Relaxed structures: Mn2Pt3Ni3

One point defect at a time was put into Mn2Pt3Ni3: Ni-on-Mn antisite (next to 8 Ni and 4 Pt); Mn-on-Ni antisite (next to 4 Mn, 6 Ni and 2 Pt); Ni-on-Pt antisite (next to 4 Mn, 4 Ni and 4 Pt). The perfect cell has 32 atoms. Its lattice was held, and the atoms relaxed.

Mn2Pt3Ni3 (P4mm), spin-polarized, relaxed in PBEsol:
{"group": "P4mm", "cell": {"a": 3.755, "c": 7.236}, "sites": [["Mn", "1a", 0, 0, 0.017], ["Mn", "1a", 0, 0, 0.4831], ["Ni", "1b", 0.5, 0.5, 0.4841], ["Ni", "2c", 0, 0.5, 0.2604], ["Pt", "1b", 0.5, 0.5, 0.0185], ["Pt", "2c", 0, 0.5, 0.7383]]}

A neutral Ni-on-Mn antisite (next to 8 Ni and 4 Pt) in Mn2Pt3Ni3 (P4mm), 32-atom cell, spin-polarized, relaxed in PBEsol:
{"group": "I4mm", "cell": {"a": 7.51, "c": 14.472}, "sites": [["Mn", "2a", 0, 0, 0.4927], ["Mn", "2a", 0, 0, 0.7584], ["Mn", "2a", 0, 0, 0.9912], ["Mn", "4b", 0, 0.5, 0.2588], ["Mn", "4b", 0, 0.5, 0.4915], ["Ni", "2a", 0, 0, 0.2589], ["Ni", "8c", 0.2479, 0.2479, 0.258], ["Ni", "8d", 0, 0.2471, 0.3689], ["Ni", "8d", 0, 0.2498, 0.8695], ["Pt", "8c", 0.2498, 0.2498, 0.4908], ["Pt", "8d", 0, 0.249, 0.1311], ["Pt", "8d", 0, 0.2504, 0.6312]]}

A neutral Mn-on-Ni antisite (next to 4 Mn, 6 Ni and 2 Pt) in Mn2Pt3Ni3 (P4mm), 32-atom cell, spin-polarized, relaxed in PBEsol:
32
Lattice="0 7.5102 0 -7.5102 0 0 3.7551 3.7551 7.2359" pbc="T T T"
Pt -3.754 1.877 1.893
Pt -0.001 1.877 1.893
Pt -5.633 3.755 1.892
Pt -1.878 3.755 1.893
Pt -3.754 5.633 1.893
Pt -0.001 5.633 1.893
Pt -5.633 7.51 1.91
Pt -1.878 7.51 1.89
Mn -3.752 3.755 3.747
Mn -0.003 3.755 3.747
Ni -1.878 5.63 3.729
Ni 1.878 5.649 3.74
Mn -3.737 7.51 3.727
Mn -0.019 7.51 3.727
Ni -1.878 9.39 3.729
Ni 1.878 9.372 3.74
Ni -3.74 5.661 5.35
Ni -0.015 5.661 5.35
Mn 1.878 7.51 5.339
Ni -3.74 9.36 5.35
Ni -0.015 9.36 5.35
Ni -1.878 3.755 5.352
Ni 1.878 3.755 5.356
Ni -1.878 7.51 5.355
Mn -3.756 3.755 7.108
Mn 0 3.755 7.108
Pt -1.878 5.623 7.107
Pt 1.878 5.655 7.095
Mn -3.734 7.51 7.127
Mn -0.021 7.51 7.127
Pt -1.878 9.398 7.107
Pt 1.878 9.366 7.095

A neutral Ni-on-Pt antisite (next to 4 Mn, 4 Ni and 4 Pt) in Mn2Pt3Ni3 (P4mm), 32-atom cell, spin-polarized, relaxed in PBEsol:
{"group": "I4mm", "cell": {"a": 7.51, "c": 14.472}, "sites": [["Mn", "8c", 0.2467, 0.2467, 0.2417], ["Mn", "8c", 0.2499, 0.2499, 0.0084], ["Ni", "2a", 0, 0, 0.0077], ["Ni", "2a", 0, 0, 0.2439], ["Ni", "2a", 0, 0, 0.5065], ["Ni", "4b", 0, 0.5, 0.0084], ["Ni", "8d", 0, 0.2443, 0.1222], ["Ni", "8d", 0, 0.2495, 0.62], ["Pt", "2a", 0, 0, 0.7409], ["Pt", "4b", 0, 0.5, 0.2399], ["Pt", "8d", 0, 0.2483, 0.3783], ["Pt", "8d", 0, 0.2507, 0.8805]]}
